Relaxed structures from a DFT study of Re on Al's site in AlN (P63mc)

They can include metastable forms and reference structures, such as a clean host or a free molecule. Learned potentials proposed many of the starting structures, and made any amorphous part.

A periodic cell (Al77N78Re, charge -2), relaxed in r2SCAN:
156
Lattice="10.8748 2.6908 4.9791 6.2141 5.3816 -9.9581 -1.5535 8.0724 9.9581" pbc="T T T"
Al 7.86 6.23 -7.442
N 6.214 7.177 -7.417
N 10.907 6.278 -5.563
N 4.584 6.241 -5.526
N 7.842 6.24 -5.527
Al 6.212 7.179 -5.159
Al 4.642 4.468 -4.968
Al 9.35 7.179 -4.975
Al 12.46 7.189 -4.987
N 6.205 7.181 -3.16
N 4.654 4.473 -3.073
N 7.757 4.479 -3.081
N 15.512 7.129 -3.059
N 9.324 7.189 -3.08
N 12.423 7.177 -3.085
N 7.767 9.885 -3.072
N 10.855 9.878 -3.085
N 13.923 9.87 -3.06
Al 3.093 3.581 -2.485
Al 6.205 3.582 -2.493
Al 4.666 6.285 -2.532
Al 7.746 6.292 -2.544
Al 10.869 6.283 -2.505
Al 13.964 6.258 -2.494
Al 15.444 8.921 -2.462
Al 6.208 8.962 -2.532
Al 9.31 8.981 -2.494
Al 12.394 8.972 -2.488
N 1.595 0.877 -0.683
N 3.113 3.593 -0.589
N 6.21 3.59 -0.599
N 4.667 6.28 -0.617
N 7.756 6.286 -0.635
N 10.867 6.286 -0.617
N 13.967 6.266 -0.601
N 6.21 8.964 -0.617
N 9.31 8.976 -0.599
N 12.4 8.973 -0.591
N 4.664 11.654 -0.589
N 7.752 11.666 -0.578
N 10.863 11.666 -0.585
N 13.973 11.665 -0.579
Al 3.034 1.8 0.009
Al 4.655 4.488 -0.007
Al 7.761 4.498 -0.025
Al 10.871 4.487 -0.042
Al 3.11 7.163 -0.014
Al 6.213 7.177 -0.017
Al 9.307 7.176 -0.027
Al 12.421 7.175 -0.012
Al 4.665 9.87 -0.012
Al 7.754 9.871 -0.011
Al 10.857 9.868 0.003
Al 13.952 9.866 0.016
Al 6.176 12.623 0.009
Al 9.301 12.571 0
N 10.875 4.484 1.821
N 3.169 1.797 1.923
N 1.584 4.532 1.922
N 4.673 4.489 1.898
N 7.768 4.496 1.862
N 3.122 7.189 1.889
N 6.218 7.176 1.887
N 9.315 7.168 1.859
N 12.433 7.174 1.871
N 7.78 9.846 1.893
N 4.668 9.865 1.892
N 10.872 9.86 1.901
N 13.962 9.871 1.912
N 6.246 12.509 1.923
N 9.333 12.554 1.905
N 12.425 12.564 1.901
N 15.52 12.568 1.908
Al 3.116 3.593 2.493
Al 6.236 3.598 2.491
Al 9.342 3.604 2.466
Al 1.568 6.308 2.485
Al 4.667 6.281 2.48
Al 7.777 6.275 2.482
Al 10.873 6.252 2.466
Al 9.326 8.94 2.492
Al 12.421 8.949 2.503
Al 3.114 8.975 2.475
Al 6.219 8.967 2.479
Al 7.79 11.631 2.49
Al 4.664 11.66 2.492
Al 10.882 11.653 2.492
Al 13.976 11.663 2.492
Al 9.361 14.352 2.495
Al 12.452 14.365 2.5
N 9.281 3.567 4.293
N 10.875 6.321 4.293
N 3.112 3.596 4.397
N 6.226 3.603 4.392
N -0.002 3.676 4.431
N 1.562 6.302 4.385
N 4.659 6.288 4.383
N 7.758 6.284 4.381
N 9.32 8.947 4.391
N 3.11 8.973 4.376
N 6.209 8.969 4.382
N 12.435 8.951 4.398
N 7.784 11.64 4.391
N 4.658 11.66 4.396
N 10.882 11.65 4.388
N 13.985 11.654 4.388
N 12.454 14.352 4.396
Al 1.563 4.511 4.991
Al 4.673 4.491 4.973
Al 7.841 4.49 4.983
Al 9.355 7.106 4.982
Al 12.393 7.108 4.987
Al 3.108 7.186 4.981
Al 6.22 7.173 4.976
Al 7.776 9.846 4.97
Al 10.877 9.842 4.967
Al 1.548 9.863 4.966
Al 4.658 9.867 4.977
Al 6.227 12.538 4.983
Al 9.331 12.553 4.97
Al 12.437 12.56 4.97
Al 14.027 15.313 4.986
Re 10.874 4.485 5.635
N 1.554 9.872 6.85
N -0.006 7.173 6.85
N 3.1 7.185 6.882
N 6.203 7.18 6.878
N 9.288 7.22 6.897
N 4.65 9.861 6.875
N 7.752 9.878 6.868
N 10.871 9.868 6.87
N 12.423 12.544 6.868
N 9.317 12.558 6.868
Al -0.023 8.984 7.45
Al 1.536 6.297 7.483
Al 4.651 6.286 7.471
Al 7.761 6.281 7.475
Al 10.874 6.383 7.496
Al 3.086 8.979 7.482
Al 6.205 8.972 7.463
Al 9.305 8.995 7.463
Al 7.757 11.667 7.453
Al 10.871 11.657 7.45
N 7.756 11.665 9.341
N 10.874 11.659 9.34
N 3.097 8.984 9.38
N 6.205 8.972 9.36
N 9.309 8.988 9.357
Al 7.759 9.877 9.946
Al 10.869 9.871 9.946
Al 6.205 7.182 9.96
Al 9.307 7.201 9.972
Al 4.65 9.873 9.958
N 7.775 9.865 11.828
N 4.688 9.873 11.857
Al 9.322 8.985 12.453

A periodic cell (Al77N78Re, charge -3, atomic moments summing to 2.3 μB), relaxed in r2SCAN:
156
Lattice="10.8748 2.6908 4.9791 6.2141 5.3816 -9.9581 -1.5535 8.0724 9.9581" pbc="T T T"
Al 7.756 6.236 -7.552
N 6.14 7.224 -7.511
N 7.823 6.248 -5.563
N 10.916 6.276 -5.553
N 4.585 6.238 -5.508
Al 6.214 7.179 -5.176
Al 4.642 4.464 -4.971
Al 9.335 7.17 -5.004
Al 12.478 7.188 -4.99
N 6.21 7.184 -3.161
N 4.661 4.472 -3.076
N 7.765 4.475 -3.1
N 9.325 7.19 -3.096
N 12.428 7.181 -3.086
N 7.773 9.895 -3.063
N 10.863 9.879 -3.08
N 13.952 9.861 -3.077
N 15.52 7.133 -3.021
Al 7.75 6.289 -2.561
Al 3.103 3.576 -2.496
Al 6.214 3.581 -2.504
Al 4.675 6.284 -2.538
Al 10.872 6.288 -2.519
Al 13.972 6.262 -2.503
Al 6.214 8.963 -2.531
Al 9.312 8.982 -2.494
Al 12.412 8.974 -2.495
Al 15.484 8.936 -2.446
N 3.131 3.601 -0.603
N 6.222 3.583 -0.606
N 4.681 6.279 -0.62
N 7.766 6.283 -0.648
N 10.871 6.287 -0.629
N 13.964 6.267 -0.612
N 6.224 8.959 -0.614
N 9.315 8.979 -0.6
N 12.404 8.976 -0.597
N 4.676 11.621 -0.617
N 10.866 11.668 -0.578
N 13.974 11.662 -0.585
N 7.737 11.681 -0.548
Al 10.87 4.491 -0.051
Al 3.062 1.807 0.023
Al 1.531 4.42 0.003
Al 4.667 4.485 -0.016
Al 7.767 4.496 -0.04
Al 3.123 7.163 -0.018
Al 6.225 7.176 -0.025
Al 9.311 7.178 -0.038
Al 12.425 7.175 -0.022
Al 4.678 9.87 -0.017
Al 7.756 9.892 -0.004
Al 10.86 9.87 0.005
Al 13.957 9.865 0.019
Al 9.287 12.572 0.013
Al 6.074 12.724 0.109
N 7.758 4.501 1.841
N 10.871 4.49 1.816
N 9.313 7.163 1.845
N 3.176 1.793 1.938
N 1.568 4.502 1.915
N 4.669 4.49 1.891
N 3.124 7.173 1.884
N 6.218 7.174 1.882
N 12.444 7.171 1.857
N 4.669 9.849 1.89
N 7.795 9.827 1.9
N 10.883 9.856 1.907
N 13.966 9.871 1.913
N 9.347 12.547 1.92
N 12.439 12.567 1.909
N 15.524 12.562 1.9
N 6.267 12.435 2.015
Al 3.111 3.58 2.492
Al 6.231 3.596 2.489
Al 9.324 3.601 2.454
Al 1.571 6.283 2.474
Al 4.67 6.277 2.482
Al 7.777 6.273 2.473
Al 10.877 6.268 2.467
Al 9.337 8.931 2.492
Al 12.431 8.941 2.507
Al 3.122 8.961 2.469
Al 6.225 8.966 2.481
Al 4.669 11.642 2.514
Al 7.812 11.611 2.515
Al 10.896 11.654 2.497
Al 13.987 11.662 2.499
Al 9.358 14.348 2.505
Al 12.475 14.372 2.525
N 9.163 3.543 4.26
N 10.874 6.434 4.271
N 3.103 3.6 4.397
N 6.195 3.605 4.388
N 0.002 3.678 4.444
N 1.569 6.297 4.37
N 4.657 6.287 4.388
N 7.755 6.291 4.373
N 3.117 8.963 4.365
N 6.212 8.967 4.386
N 9.315 8.969 4.389
N 12.454 8.961 4.399
N 4.652 11.643 4.416
N 7.805 11.637 4.417
N 10.9 11.649 4.395
N 13.996 11.649 4.392
N 12.48 14.354 4.418
Al 1.562 9.866 4.937
Al 6.23 12.548 4.947
Al 1.56 4.514 4.999
Al 4.657 4.49 4.977
Al 7.794 4.492 4.97
Al 9.35 7.134 4.963
Al 3.105 7.184 4.987
Al 6.218 7.173 4.976
Al 10.888 9.839 4.964
Al 4.659 9.858 4.983
Al 7.777 9.851 4.977
Al 9.347 12.553 4.976
Al 12.456 12.568 4.974
Al 14.118 15.358 5.026
Re 11.032 4.28 5.358
N -0.003 7.159 6.812
N 1.587 9.883 6.803
N 3.098 7.185 6.889
N 6.212 7.169 6.88
N 9.309 7.191 6.873
N 4.66 9.853 6.879
N 7.758 9.862 6.872
N 10.877 9.859 6.868
N 12.431 12.537 6.874
N 9.327 12.557 6.873
Al 0.011 8.978 7.351
Al 9.315 8.969 7.447
Al 7.761 11.66 7.438
Al 10.878 11.65 7.447
Al 1.523 6.31 7.52
Al 4.65 6.287 7.48
Al 7.779 6.267 7.468
Al 10.871 6.338 7.509
Al 3.09 8.98 7.491
Al 6.211 8.962 7.468
N 0.196 8.928 9.129
N 9.312 8.977 9.337
N 7.764 11.662 9.328
N 10.877 11.654 9.338
N 3.127 8.986 9.388
N 6.218 8.969 9.36
Al 7.771 9.872 9.937
Al 10.873 9.854 9.923
Al 6.209 7.182 9.968
Al 9.311 7.194 9.97
Al 4.668 9.868 9.969
N 7.788 9.866 11.814
N 4.7 9.868 11.87
Al 9.333 8.98 12.449

A periodic cell (Al77N78Re, charge -1, atomic moments summing to 4 μB), relaxed in r2SCAN:
156
Lattice="10.8748 2.6908 4.9791 6.2141 5.3816 -9.9581 -1.5535 8.0724 9.9581" pbc="T T T"
Al 7.796 6.265 -7.406
N 10.886 6.277 -5.557
N 4.628 6.261 -5.511
N 7.799 6.263 -5.508
Al 4.653 4.475 -4.96
Al 6.212 7.179 -5.014
Al 9.336 7.178 -4.959
Al 12.442 7.183 -4.979
N 4.664 4.478 -3.067
N 7.767 4.478 -3.065
N 6.213 7.178 -3.09
N 9.328 7.182 -3.064
N 12.43 7.178 -3.076
N 15.529 7.172 -3.061
N 7.772 9.872 -3.063
N 10.869 9.873 -3.073
N 13.973 9.862 -3.06
Al 3.105 3.584 -2.488
Al 6.212 3.583 -2.481
Al 4.665 6.279 -2.495
Al 7.762 6.283 -2.505
Al 10.879 6.28 -2.491
Al 13.981 6.275 -2.493
Al 6.214 8.968 -2.493
Al 9.321 8.976 -2.479
Al 12.421 8.974 -2.486
Al 15.506 8.954 -2.429
N 3.117 3.591 -0.591
N 6.216 3.584 -0.587
N 4.666 6.278 -0.59
N 7.765 6.282 -0.606
N 10.877 6.278 -0.597
N 13.98 6.275 -0.599
N 6.216 8.966 -0.587
N 9.323 8.968 -0.586
N 12.419 8.972 -0.588
N 7.774 11.643 -0.573
N 4.665 11.653 -0.591
N 10.875 11.659 -0.579
N 13.981 11.66 -0.575
Al 3.106 1.797 0.015
Al 1.555 4.476 0.011
Al 4.662 4.483 0
Al 7.764 4.491 -0.016
Al 10.877 4.483 -0.013
Al 3.115 7.177 0
Al 6.216 7.174 -0.004
Al 9.318 7.174 -0.015
Al 12.432 7.176 -0.01
Al 4.665 9.87 -0.001
Al 7.77 9.861 0.005
Al 10.87 9.864 0.011
Al 13.967 9.865 0.024
Al 6.212 12.562 0.015
Al 9.316 12.563 0.007
Al 12.427 12.558 0.009
N 3.12 1.789 1.925
N 1.553 4.495 1.919
N 4.656 4.487 1.903
N 7.755 4.497 1.87
N 10.876 4.483 1.874
N 3.113 7.181 1.9
N 6.209 7.178 1.897
N 9.306 7.178 1.871
N 12.444 7.18 1.875
N 4.663 9.873 1.902
N 7.767 9.861 1.907
N 10.873 9.859 1.911
N 13.976 9.869 1.918
N 6.225 12.554 1.924
N 9.325 12.556 1.911
N 12.427 12.555 1.909
N 15.528 12.558 1.916
N -0.002 1.796 2.25
Al 3.101 3.586 2.5
Al 6.218 3.597 2.499
Al 9.309 3.584 2.452
Al 1.561 6.284 2.491
Al 4.66 6.279 2.495
Al 7.767 6.279 2.484
Al 10.875 6.29 2.451
Al 3.112 8.972 2.487
Al 6.212 8.97 2.494
Al 9.318 8.957 2.5
Al 12.429 8.959 2.505
Al 4.662 11.67 2.498
Al 7.773 11.654 2.498
Al 10.875 11.655 2.496
Al 13.98 11.66 2.503
Al 9.335 14.352 2.5
Al 12.44 14.353 2.504
N 9.162 3.499 4.288
N 10.874 6.458 4.287
N -0.002 3.628 4.448
N 3.101 3.59 4.403
N 6.193 3.598 4.398
N 1.562 6.287 4.39
N 4.655 6.284 4.396
N 7.755 6.285 4.382
N 3.111 8.972 4.384
N 6.21 8.971 4.395
N 9.305 8.977 4.399
N 12.444 8.979 4.402
N 4.661 11.661 4.401
N 7.77 11.658 4.399
N 10.876 11.65 4.395
N 13.986 11.662 4.4
N 12.428 14.33 4.402
Al 1.557 4.5 5.001
Al 4.653 4.49 4.986
Al 7.771 4.489 4.988
Al 3.106 7.184 4.987
Al 6.213 7.174 4.983
Al 9.319 7.164 4.987
Al 1.557 9.868 4.966
Al 4.659 9.866 4.983
Al 7.765 9.866 4.983
Al 10.874 9.851 4.978
Al 6.219 12.549 4.998
Al 12.428 12.548 4.983
Al 9.326 12.554 4.98
Al 13.991 15.252 4.988
Re 10.883 4.48 5.146
N -0.001 7.159 6.853
N 3.104 7.181 6.889
N 6.215 7.173 6.885
N 9.319 7.182 6.895
N 1.567 9.874 6.851
N 4.662 9.865 6.881
N 7.764 9.867 6.882
N 10.875 9.864 6.881
N 9.321 12.557 6.88
N 12.428 12.551 6.882
Al 0.013 8.961 7.43
Al 1.548 6.284 7.487
Al 4.658 6.283 7.479
Al 7.773 6.274 7.48
Al 10.874 6.313 7.53
Al 3.103 8.977 7.484
Al 6.212 8.967 7.472
Al 9.318 8.97 7.467
Al 7.767 11.659 7.47
Al 10.875 11.656 7.463
N 0.166 8.877 9.264
N 3.132 8.977 9.383
N 6.219 8.967 9.368
N 9.321 8.973 9.361
N 7.767 11.66 9.363
N 10.877 11.657 9.359
Al 7.771 9.863 9.949
Al 10.876 9.861 9.948
Al 9.314 7.188 9.98
Al 4.672 9.868 9.97
N 7.771 9.853 11.834
N 4.673 9.871 11.871
Al 9.322 8.974 12.449

A periodic cell (Al77N78Re, charge +1, atomic moments summing to 0.9 μB), relaxed in r2SCAN:
156
Lattice="10.8748 2.6908 4.9791 6.2141 5.3816 -9.9581 -1.5535 8.0724 9.9581" pbc="T T T"
Al 7.773 6.272 -7.466
N 4.665 6.284 -5.574
N 7.761 6.282 -5.57
N 10.87 6.273 -5.547
Al 4.664 4.491 -4.97
Al 7.767 4.488 -4.964
Al 6.213 7.177 -4.967
Al 9.318 7.173 -4.965
Al 12.415 7.171 -4.958
N 4.663 4.49 -3.07
N 7.769 4.488 -3.061
N 6.213 7.178 -3.072
N 9.319 7.171 -3.063
N 12.424 7.174 -3.056
N 15.532 7.169 -3.068
N 7.766 9.859 -3.074
N 10.871 9.865 -3.066
N 13.972 9.867 -3.06
Al 3.115 3.594 -2.483
Al 6.215 3.589 -2.482
Al 4.663 6.283 -2.477
Al 7.762 6.282 -2.477
Al 10.869 6.276 -2.465
Al 13.975 6.276 -2.471
Al 6.215 8.967 -2.477
Al 9.32 8.966 -2.479
Al 12.418 8.967 -2.466
Al 15.531 8.963 -2.493
N 1.697 0.836 -0.613
N 3.105 3.59 -0.578
N 6.212 3.588 -0.581
N 4.662 6.283 -0.578
N 7.764 6.281 -0.58
N 10.875 6.269 -0.551
N 13.985 6.282 -0.577
N 6.215 8.973 -0.577
N 9.325 8.963 -0.58
N 12.429 8.968 -0.573
N 7.787 11.643 -0.583
N 4.661 11.673 -0.578
N 10.879 11.654 -0.576
N 13.98 11.661 -0.574
Al 3.197 1.818 0.041
Al 1.583 4.527 0.034
Al 4.667 4.495 0.012
Al 7.757 4.492 0.004
Al 10.875 4.484 0.038
Al 3.113 7.186 0.014
Al 6.213 7.18 0.014
Al 9.313 7.177 0.008
Al 12.436 7.179 0.01
Al 4.662 9.861 0.015
Al 7.777 9.853 0.014
Al 10.875 9.862 0.014
Al 13.984 9.868 0.009
Al 6.245 12.485 0.035
Al 9.334 12.551 0.016
Al 12.427 12.553 0.015
N 0.001 1.789 1.85
N 3.116 1.794 1.918
N 1.558 4.49 1.914
N 4.654 4.487 1.91
N 7.748 4.49 1.902
N 3.108 7.179 1.912
N 6.212 7.179 1.914
N 9.309 7.183 1.906
N 12.441 7.184 1.907
N 4.661 9.871 1.912
N 7.767 9.869 1.912
N 10.874 9.864 1.914
N 13.988 9.869 1.909
N 6.22 12.55 1.912
N 9.323 12.556 1.914
N 12.426 12.55 1.913
N 15.538 12.556 1.911
N 10.876 4.479 2.016
Al 9.266 3.557 2.445
Al 3.108 3.59 2.512
Al 6.198 3.585 2.502
Al 1.557 6.286 2.507
Al 4.659 6.282 2.503
Al 7.761 6.283 2.498
Al 10.875 6.335 2.468
Al 3.109 8.971 2.503
Al 6.215 8.973 2.503
Al 9.318 8.978 2.505
Al 12.435 8.981 2.5
Al 4.662 11.658 2.511
Al 7.777 11.657 2.514
Al 10.874 11.656 2.508
Al 13.983 11.661 2.501
Al 9.328 14.343 2.517
Al 12.42 14.336 2.504
N 9.185 3.537 4.366
N -0.003 3.581 4.381
N 3.1 3.584 4.404
N 6.186 3.583 4.402
N 1.555 6.276 4.402
N 4.657 6.28 4.402
N 7.764 6.28 4.403
N 10.868 6.396 4.374
N 3.111 8.97 4.4
N 6.215 8.973 4.403
N 9.313 8.986 4.405
N 12.433 8.987 4.401
N 4.661 11.663 4.404
N 7.766 11.666 4.409
N 10.868 11.659 4.408
N 13.983 11.667 4.403
N 12.41 14.336 4.405
Re 10.896 4.418 4.723
Al 1.548 4.479 4.985
Al 4.641 4.488 4.996
Al 7.686 4.507 5.021
Al 3.106 7.177 4.992
Al 6.203 7.184 4.993
Al 9.283 7.218 5.016
Al 1.568 9.872 4.983
Al 4.663 9.869 4.991
Al 7.76 9.879 5
Al 10.873 9.872 4.998
Al 12.419 12.543 4.999
Al 9.319 12.555 5.005
Al 13.954 15.189 5.012
N 0.007 7.157 6.885
N 3.11 7.175 6.892
N 6.213 7.176 6.891
N 9.313 7.178 6.896
N 1.576 9.873 6.882
N 4.668 9.869 6.889
N 7.769 9.871 6.902
N 10.874 9.867 6.901
N 9.321 12.556 6.909
N 12.424 12.555 6.902
Al 0.059 8.938 7.414
Al 1.567 6.263 7.475
Al 4.662 6.276 7.484
Al 7.761 6.282 7.493
Al 10.874 6.284 7.457
Al 3.127 8.967 7.479
Al 6.216 8.97 7.482
Al 9.32 8.973 7.488
Al 7.766 11.664 7.493
Al 10.871 11.66 7.495
N 3.137 8.965 9.379
N 6.222 8.965 9.38
N 9.324 8.966 9.383
N 7.773 11.663 9.409
N 10.872 11.662 9.411
Al 9.322 7.169 9.966
Al 4.682 9.868 9.972
Al 7.771 9.854 9.965
Al 10.878 9.853 9.964
N 7.764 9.848 11.865
N 4.662 9.865 11.873
Al 9.323 8.963 12.453

A periodic cell (Al77N78Re, charge +3, atomic moments summing to 0.9 μB), relaxed in r2SCAN:
156
Lattice="10.8748 2.6908 4.9791 6.2141 5.3816 -9.9581 -1.5535 8.0724 9.9581" pbc="T T T"
Al 7.83 6.24 -7.434
N 4.672 6.283 -5.573
N 7.758 6.282 -5.57
N 10.865 6.277 -5.557
Al 4.671 4.481 -4.963
Al 7.767 4.482 -4.955
Al 9.321 7.174 -4.955
Al 12.412 7.165 -4.962
Al 6.216 7.174 -4.949
N 4.668 4.49 -3.071
N 7.772 4.487 -3.061
N 6.218 7.174 -3.067
N 9.323 7.172 -3.061
N 12.428 7.174 -3.064
N 15.536 7.174 -3.072
N 7.767 9.859 -3.073
N 10.875 9.865 -3.076
N 13.979 9.866 -3.086
Al 3.125 3.594 -2.494
Al 6.22 3.585 -2.484
Al 4.666 6.282 -2.475
Al 7.769 6.279 -2.472
Al 10.873 6.277 -2.47
Al 13.968 6.265 -2.472
Al 15.456 8.93 -2.451
Al 6.218 8.965 -2.475
Al 9.322 8.968 -2.481
Al 12.408 8.964 -2.475
N 1.553 0.902 -0.624
N 3.112 3.586 -0.587
N 6.213 3.581 -0.582
N 4.658 6.281 -0.579
N 7.765 6.279 -0.573
N 10.879 6.281 -0.553
N 13.991 6.283 -0.579
N 6.217 8.97 -0.58
N 9.327 8.973 -0.582
N 12.438 8.973 -0.583
N 4.663 11.658 -0.586
N 7.774 11.661 -0.592
N 10.879 11.658 -0.587
N 13.987 11.656 -0.586
Al 3.196 1.827 0.028
Al 4.681 4.496 0.006
Al 7.755 4.488 -0.007
Al 10.877 4.483 -0.018
Al 1.65 4.555 0.037
Al 3.115 7.193 0.009
Al 6.211 7.179 0.009
Al 9.311 7.186 -0.006
Al 12.444 7.186 -0.004
Al 4.663 9.844 0.01
Al 7.774 9.857 0.006
Al 10.88 9.869 0.006
Al 13.983 9.872 0.017
Al 6.228 12.465 0.028
Al 9.334 12.548 0.008
Al 12.428 12.55 0.007
N -0.01 1.797 1.812
N 3.102 1.793 1.899
N 1.553 4.482 1.905
N 4.652 4.481 1.903
N 7.754 4.487 1.911
N 3.106 7.176 1.904
N 6.208 7.179 1.909
N 9.311 7.185 1.911
N 12.441 7.183 1.912
N 4.658 9.873 1.905
N 7.763 9.873 1.905
N 10.876 9.867 1.906
N 13.989 9.865 1.908
N 15.539 12.548 1.908
N 6.209 12.561 1.898
N 9.317 12.558 1.905
N 12.427 12.551 1.906
N 10.869 4.486 1.952
Al 9.288 3.567 2.362
Al 10.875 6.316 2.363
Al 3.113 3.589 2.514
Al 6.196 3.578 2.486
Al 1.56 6.296 2.505
Al 4.657 6.279 2.494
Al 7.752 6.288 2.48
Al 3.109 8.968 2.497
Al 6.212 8.973 2.495
Al 9.318 8.99 2.487
Al 12.432 8.989 2.491
Al 4.662 11.648 2.517
Al 7.779 11.655 2.506
Al 10.872 11.66 2.498
Al 13.98 11.659 2.498
Al 9.332 14.34 2.507
Al 12.414 14.334 2.491
N 9.314 3.548 4.405
N 0 3.574 4.384
N 3.102 3.578 4.398
N 6.203 3.575 4.388
N 1.557 6.268 4.395
N 4.662 6.271 4.391
N 7.772 6.274 4.387
N 10.909 6.299 4.399
N 3.115 8.966 4.394
N 6.22 8.972 4.394
N 9.322 8.983 4.391
N 12.427 8.984 4.394
N 4.665 11.662 4.401
N 7.763 11.669 4.4
N 10.863 11.662 4.399
N 13.977 11.669 4.397
N 12.412 14.345 4.395
Re 10.848 4.496 4.886
Al 1.559 4.48 4.995
Al 4.643 4.485 4.988
Al 7.662 4.523 5.004
Al 3.111 7.173 4.983
Al 6.192 7.187 4.982
Al 9.235 7.245 5.002
Al 1.574 9.869 4.972
Al 4.665 9.864 4.987
Al 7.756 9.884 4.991
Al 10.873 9.882 4.994
Al 12.414 12.542 4.991
Al 9.316 12.558 5.001
Al 13.967 15.127 5.017
N 0.001 7.161 6.883
N 3.109 7.173 6.881
N 6.219 7.172 6.877
N 9.318 7.176 6.871
N 1.566 9.872 6.882
N 4.666 9.867 6.884
N 7.769 9.869 6.89
N 10.875 9.864 6.893
N 9.322 12.556 6.907
N 12.426 12.555 6.891
Al 0.031 8.951 7.35
Al 1.567 6.267 7.464
Al 4.662 6.277 7.473
Al 7.755 6.284 7.488
Al 10.867 6.364 7.506
Al 3.124 8.962 7.463
Al 6.214 8.967 7.472
Al 9.317 8.987 7.481
Al 7.767 11.66 7.486
Al 10.876 11.659 7.484
N 3.11 8.96 9.366
N 6.217 8.96 9.372
N 9.325 8.957 9.375
N 7.768 11.654 9.404
N 10.88 11.657 9.401
Al 9.317 7.168 9.974
Al 7.766 9.845 9.951
Al 10.88 9.848 9.953
Al 4.674 9.86 9.96
N 4.657 9.862 11.861
N 7.766 9.85 11.869
Al 9.324 8.95 12.444

A periodic cell (Al31N32Re, charge +4), relaxed in HSE06:
64
Lattice="7.7677 2.6908 -4.9791 -1.5535 8.0724 -4.9791 7.7677 2.6908 4.9791" pbc="T T T"
N 7.765 9.866 -8.053
N 4.66 9.866 -8.049
Al 6.215 8.965 -7.449
N 4.658 6.279 -5.564
N 3.11 8.965 -5.564
N 6.22 8.968 -5.559
N 9.309 8.971 -5.566
N 10.867 11.668 -5.566
N 7.77 6.218 -5.539
Re 7.768 4.485 -5.003
Al 3.094 7.182 -4.961
Al 4.666 9.857 -4.976
Al 7.766 9.853 -4.966
Al 10.867 9.87 -4.97
Al 4.553 4.544 -4.934
Al 6.108 7.237 -4.934
Al 9.422 7.245 -4.933
Al 12.418 12.434 -4.933
N 7.764 4.486 -3.196
N 1.551 4.485 -3.071
N 4.657 4.487 -3.071
N 10.873 4.486 -3.074
N 3.107 7.175 -3.071
N 6.209 7.177 -3.071
N 9.321 7.175 -3.07
N 12.422 7.176 -3.066
N 4.659 9.867 -3.07
N 7.766 9.864 -3.06
N 10.874 9.866 -3.077
N 13.978 9.871 -3.066
Al 3.093 3.585 -2.482
Al 1.57 6.274 -2.481
Al 4.646 6.286 -2.463
Al 10.878 6.279 -2.47
Al 3.119 8.956 -2.481
Al 6.209 8.982 -2.482
Al 9.335 8.987 -2.481
Al 12.418 8.975 -2.49
Al 10.866 11.638 -2.481
Al 6.099 3.524 -2.431
Al 9.436 3.521 -2.429
Al 7.764 6.409 -2.431
N 1.5 0.927 -0.561
N 3.109 3.591 -0.583
N 6.218 3.591 -0.577
N 9.318 3.588 -0.573
N 4.651 6.283 -0.578
N 7.766 6.272 -0.576
N 10.879 6.273 -0.58
N 14.035 6.306 -0.561
N 6.212 8.965 -0.583
N 9.325 8.968 -0.585
Al 3.219 1.851 0.044
Al 4.661 4.511 0.007
Al 7.769 4.483 -0.008
Al 10.885 4.492 0.013
Al 6.191 7.162 0.007
Al 9.332 7.174 0.003
Al 7.774 9.74 0.044
N 7.765 4.486 1.925
N 10.876 4.486 1.919
Al 9.337 3.578 2.35
Al 7.764 6.299 2.348
Al 6.193 3.58 2.35

A periodic cell (Al31N32Re, charge +3, net moment 1 μB), relaxed in HSE06:
64
Lattice="7.7677 2.6908 -4.9791 -1.5535 8.0724 -4.9791 7.7677 2.6908 4.9791" pbc="T T T"
N 7.765 9.87 -8.051
N 4.66 9.867 -8.041
Al 6.215 8.97 -7.453
N 4.668 6.274 -5.564
N 3.108 8.964 -5.562
N 6.219 8.972 -5.561
N 9.317 8.974 -5.564
N 10.868 11.661 -5.564
N 7.804 6.276 -5.541
Re 7.744 4.497 -5.044
Al 3.102 7.178 -4.965
Al 4.663 9.86 -4.977
Al 7.769 9.86 -4.97
Al 10.871 9.868 -4.969
Al 4.57 4.525 -4.943
Al 6.135 7.232 -4.944
Al 9.412 7.236 -4.932
Al 12.42 12.446 -4.932
N 7.759 4.489 -3.162
N 1.552 4.488 -3.071
N 4.655 4.486 -3.073
N 10.87 4.484 -3.071
N 3.108 7.174 -3.073
N 6.21 7.178 -3.074
N 9.319 7.175 -3.062
N 12.42 7.176 -3.067
N 4.656 9.865 -3.071
N 7.766 9.862 -3.069
N 10.874 9.866 -3.073
N 13.976 9.873 -3.068
Al 3.097 3.583 -2.481
Al 9.383 3.551 -2.452
Al 1.565 6.28 -2.481
Al 4.65 6.284 -2.469
Al 10.873 6.276 -2.473
Al 3.11 8.957 -2.481
Al 6.212 8.979 -2.482
Al 9.329 8.981 -2.48
Al 12.419 8.974 -2.49
Al 10.868 11.646 -2.479
Al 6.136 3.551 -2.447
Al 7.759 6.362 -2.448
N 1.532 0.912 -0.604
N 3.114 3.586 -0.58
N 6.221 3.591 -0.577
N 9.314 3.591 -0.576
N 13.999 6.249 -0.556
N 4.656 6.281 -0.579
N 7.767 6.269 -0.577
N 10.874 6.272 -0.582
N 6.218 8.964 -0.581
N 9.326 8.971 -0.583
Al 3.184 1.828 0.037
Al 4.663 4.502 0.006
Al 7.769 4.483 0.008
Al 10.88 4.486 0.009
Al 6.201 7.164 0.006
Al 9.327 7.176 0.002
Al 7.777 9.782 0.036
N 7.759 4.489 1.949
N 10.877 4.487 1.91
Al 6.186 3.575 2.385
Al 9.341 3.576 2.395
Al 7.764 6.309 2.386
